Computed properties of Au3Ag2In2Si3 (Pm)

This crystal was derived from Au3Ag2In2Sn3 (Pm; itself made from Au3In2 by substitution) by replacing Sn by Si.

The geometry is from r2SCAN (VASP, 450 eV cutoff) under symmetry constraints. Values from PBEsol (VASP) follow a separate relaxation.

Computing times, on virtual CPUs of a shared Intel Xeon server
Method | k-points | One run
r2SCAN (VASP) | 6×8×4 | not given
r2SCAN (GPAW) | 6×8×4 | 4.3 min on 8 CPUs
PBEsol (VASP) | 6×8×4 | not given
One run is the wall time to compute the 10-atom cell from scratch, at fixed geometry with those k-points, plus any analysis of its bands, orbitals and charges, which differs between methods.

The cell's proportions changed by 32% as it relaxed. A machine-learned potential finds that this structure, once disturbed, distorts and gains at least 38 meV per atom. The density of states is a broadened average over interpolated bands, and can be 20% or more from the value at the Fermi level itself.

The crystal is monoclinic (Pm). Its primitive cell in POSCAR format:
Au3Ag2In2Si3
1.0
5.5675 0 0.9619
0 3.3202 0
1.1289 0 10.5803
Ag In Si Au
2 2 3 3
Direct
0.3756 0 0.3522
0.3912 0.5 0.9113
0.6226 0.5 0.1245
0.5945 0 0.6863
0.8286 0 0.3464
0.0096 0 0.9784
0.1779 0 0.6168
0.1005 0.5 0.184
0.9405 0.5 0.8009
0.9589 0.5 0.4992

In r2SCAN it is unstable against its elements.

Formation energy (eV/atom): r2SCAN gives 0.161, PBEsol gives 0.084
Volume per atom (Å³): r2SCAN gives 19.20, PBEsol gives 18.61
Density of states at E_F (states/eV per atom): r2SCAN gives 0.32, PBEsol gives 0.32

It has no band gap in r2SCAN. The machine-learned potential SevenNet-l3i5 has no result, as it relaxes the crystal to another structure.